Relaxed structures: HfMoN2

In HfMoN2, every Mo atom was replaced by Nb or W. Each began in the structure of HfMoN2, and the atoms and the lattice relaxed within its symmetry.

HfNbN2 (P-6m2), relaxed in PBE (VASP):
{"group": "P-6m2", "cell": {"a": 3.697, "c": 4.436}, "sites": [["Hf", "1c", "1/3", "2/3", 0], ["N", "1a", 0, 0, 0], ["N", "1d", "1/3", "2/3", 0.5], ["Nb", "1b", 0, 0, 0.5]]}

HfWN2 (P-6m2), relaxed in PBE (VASP):
{"group": "P-6m2", "cell": {"a": 3.653, "c": 4.399}, "sites": [["Hf", "1c", "1/3", "2/3", 0], ["N", "1a", 0, 0, 0], ["N", "1d", "1/3", "2/3", 0.5], ["W", "1b", 0, 0, 0.5]]}

HfNbN2 (P-6m2), held on the lattice of HfMoN2, relaxed in PBE (VASP):
{"group": "P-6m2", "cell": {"a": 3.637, "c": 4.437}, "sites": [["Hf", "1c", "1/3", "2/3", 0], ["N", "1a", 0, 0, 0], ["N", "1d", "1/3", "2/3", 0.5], ["Nb", "1b", 0, 0, 0.5]]}
